Relaxed structures: Ag3Cl2F

In Ag3Cl2F, every Ag atom was replaced by Li or Na. Each began in the structure of Ag3Cl2F, and the atoms and the lattice relaxed within its symmetry.

Na3Cl2F (I4/mmm), unstable to distortion according to a learned potential, relaxed in PBEsol (VASP):
{"group": "I4/mmm", "cell": {"a": 3.823, "c": 15.766}, "sites": [["Cl", "4e", 0, 0, 0.334], ["F", "2a", 0, 0, 0], ["Na", "2b", 0, 0, 0.5], ["Na", "4e", 0, 0, 0.1487]]}

Na3Cl2F (I4/mmm), held on the lattice of Ag3Cl2F, relaxed in PBEsol (VASP):
{"group": "I4/mmm", "cell": {"a": 3.789, "c": 15.346}, "sites": [["Cl", "4e", 0, 0, 0.3325], ["F", "2a", 0, 0, 0], ["Na", "2b", 0, 0, 0.5], ["Na", "4e", 0, 0, 0.1494]]}
